Crystal record: Nb2CrMn (Fm-3m)

The starting structure is a calculated one from the Alexandria database (agm002666170).

Method
Our DFT code relaxed the cell in r2SCAN, with our DFT code's soft PAW datasets, plane waves to 500 eV, Gaussian smearing of 0.1 eV. A copy was also relaxed with the hybrid HSE06 (our DFT code), PBEsol (our DFT code) and the machine-learned potential SevenNet-l3i5.

Computing times, on virtual CPUs of a shared AMD EPYC server
Method | k-points | One run
r2SCAN (our DFT code) | 11×11×11 | 21 s on 1 CPU
r2SCAN (VASP) | 11×11×11 | not given
PBEsol (our DFT code) | 11×11×11 | 16 s on 1 CPU
r2SCAN+SOC (VASP) | 11×11×11 | not given
SCAN (VASP) | 11×11×11 | not given
SCAN+rVV10 (VASP) | 11×11×11 | not given
HSE06 (our DFT code) | 9×9×9 | 28 s on 4 CPUs
RPA@PBEsol (VASP) | n/a | not given
SevenNet-l3i5 | n/a | under 1 s on 1 CPU
PBEsol+DMFT (w2dynamics) | 18×18×18 | not given
One run is the wall time to compute the 4-atom cell from scratch, at fixed geometry with those k-points, plus any analysis of its bands, orbitals and charges, which differs between methods. The RPA's time for a cell covers about twenty starts of its program, on the primitive cell and several k-meshes, which count as one run. DMFT's k-points and times are for primitive cells, which can have fewer atoms, and one run covers its bands and all the iterations of its loop.

The properties listed below are for a state with no moment on Cr or Mn. The formation energy's elemental references include antiferromagnetic fcc Mn. HSE06 tends to make a metal's bands too wide and its moments too large, so a GGA is often nearer to measurement. The density of states is a broadened average over interpolated bands, and can be 20% or more from the value at the Fermi level itself.

Structure
The crystal is cubic (Fm-3m). Its primitive cell in JSON:
{"lattice_angstrom": [[0.0, 3.0673, 3.0673], [3.0673, 0.0, 3.0673], [3.0673, 3.0673, 0.0]], "species": ["Cr", "Mn", "Nb", "Nb"], "fractional": [[0.0, 0.0, 0.0], [0.5, 0.5, 0.5], [0.25, 0.25, 0.25], [0.75, 0.75, 0.75]]}

Properties
Property | r2SCAN | HSE06 | PBEsol | SevenNet-l3i5
Formation energy (eV/atom) | 0.097 | 0.540 | −0.051 | 0.009
Volume per atom (Å³) | 14.43 | 14.27 | 14.11 | 14.74
Bulk modulus (GPa) | 223 | 228 | 230 | 244
Density of states at E_F (states/eV per atom) | 0.82 | 0.70 | 0.80 | n/a
Shear modulus (GPa) | 86 | n/a | 86 | 39
Debye temperature from elasticity (K) | 438 | n/a | 436 | 301

It has no band gap in r2SCAN, and the states at the Fermi level are mainly Cr d and Mn d. It has none in HSE06 either. Dynamical mean-field theory (PBEsol+DMFT in w2dynamics; U = 4.5 eV and J = 0.7 eV on Cr d; U = 6 eV and J = 0.76 eV on Mn d; U = 3 eV and J = 0.48 eV on Nb d) describes the paramagnet at 600 K. Such results depend on U and J. The paramagnet is a Fermi liquid. It has a mass enhancement of 1.3 and no large unscreened d moment.

Stability
At 0 K, PBEsol finds no imaginary vibration at the zone centre. In r2SCAN it is unstable against its elements. The RPA's numerical error is about 5 meV per atom in a crystal with a clear gap and 15 in one without (40 in a magnetic metal), or at times three times that, so it doesn't resolve smaller differences. Its formation energies count from magnetic elements whose own energies can be 0.1 to 0.2 eV per atom off. In RPA@PBEsol (VASP), at the r2SCAN geometry and so with some strain energy, this crystal's formation energy from the elements is −0.074 eV/atom.